Relaxed structures: ZnSnO3

Biaxial strain was applied to ZnSnO3 in the (0001) plane. Positive strain is tensile. The atoms and the rest of the lattice relaxed, so that the only stress is the imposed one.

ZnSnO3 (R3c), relaxed in PBE (VASP):
{"group": "R3c", "cell": {"a": 5.35, "c": 14.224}, "sites": [["O", "18b", 0.0112, 0.3086, 0.0957], ["Sn", "6a", 0, 0, 0.4981], ["Zn", "6a", 0, 0, 0.2161]]}

ZnSnO3 (R3c), relaxed in PBE+D3(BJ) (SIESTA):
{"group": "R3c", "cell": {"a": 5.35, "c": 14.072}, "sites": [["O", "18b", 0.0044, 0.3025, 0.0972], ["Sn", "6a", 0, 0, 0.4956], ["Zn", "6a", 0, 0, 0.2142]]}

ZnSnO3 (R3c), +1% biaxial strain in the (0001) plane, relaxed in PBE (VASP):
{"group": "R3c", "cell": {"a": 5.404, "c": 14.097}, "sites": [["O", "18b", 0.0116, 0.309, 0.0954], ["Sn", "6a", 0, 0, 0.4977], ["Zn", "6a", 0, 0, 0.2174]]}

ZnSnO3 (R3c), +1% biaxial strain in the (0001) plane, relaxed in PBE+D3(BJ) (SIESTA):
{"group": "R3c", "cell": {"a": 5.404, "c": 13.937}, "sites": [["O", "18b", 0.0354, 0.3639, 0.5696], ["Sn", "6a", 0, 0, 0.005], ["Zn", "6a", 0, 0, 0.2849]]}

ZnSnO3 (R3c), +2% biaxial strain in the (0001) plane, relaxed in PBE (VASP):
{"group": "R3c", "cell": {"a": 5.457, "c": 13.973}, "sites": [["O", "18b", 0.0359, 0.3572, 0.5715], ["Sn", "6a", 0, 0, 0.0027], ["Zn", "6a", 0, 0, 0.2813]]}

ZnSnO3 (R3c), +2% biaxial strain in the (0001) plane, relaxed in PBE+D3(BJ) (SIESTA):
{"group": "R3c", "cell": {"a": 5.457, "c": 13.8}, "sites": [["O", "18b", 0.0354, 0.3636, 0.5698], ["Sn", "6a", 0, 0, 0.0055], ["Zn", "6a", 0, 0, 0.2838]]}

ZnSnO3 (R3c), +3% biaxial strain in the (0001) plane, relaxed in PBE (VASP):
{"group": "R3c", "cell": {"a": 5.511, "c": 13.853}, "sites": [["O", "18b", 0.0357, 0.3567, 0.5718], ["Sn", "6a", 0, 0, 0.003], ["Zn", "6a", 0, 0, 0.2801]]}

ZnSnO3 (R3c), +3% biaxial strain in the (0001) plane, relaxed in r2SCAN (our DFT code):
{"group": "R3c", "cell": {"a": 5.428, "c": 13.643}, "sites": [["O", "18b", 0.0136, 0.3112, 0.0945], ["Sn", "6a", 0, 0, 0.4974], ["Zn", "6a", 0, 0, 0.2206]]}

ZnSnO3 (R3c), +3% biaxial strain in the (0001) plane, relaxed in PBE+D3(BJ) (SIESTA):
{"group": "R3c", "cell": {"a": 5.511, "c": 13.673}, "sites": [["O", "18b", 0.0057, 0.3039, 0.0966], ["Sn", "6a", 0, 0, 0.4941], ["Zn", "6a", 0, 0, 0.2176]]}

ZnSnO3 (R3c), +3% biaxial strain in the (0001) plane, other dimensions held, relaxed in PBE (VASP):
{"group": "R3c", "cell": {"a": 5.511, "c": 14.224}, "sites": [["O", "18b", 0.036, 0.3561, 0.5719], ["Sn", "6a", 0, 0, 0.002], ["Zn", "6a", 0, 0, 0.2808]]}

ZnSnO3 (R3c), +3% biaxial strain in the (0001) plane, other dimensions held, relaxed in PBE+D3(BJ) (SIESTA):
{"group": "R3c", "cell": {"a": 5.511, "c": 14.072}, "sites": [["O", "18b", 0.0065, 0.3043, 0.0965], ["Sn", "6a", 0, 0, 0.4954], ["Zn", "6a", 0, 0, 0.2163]]}
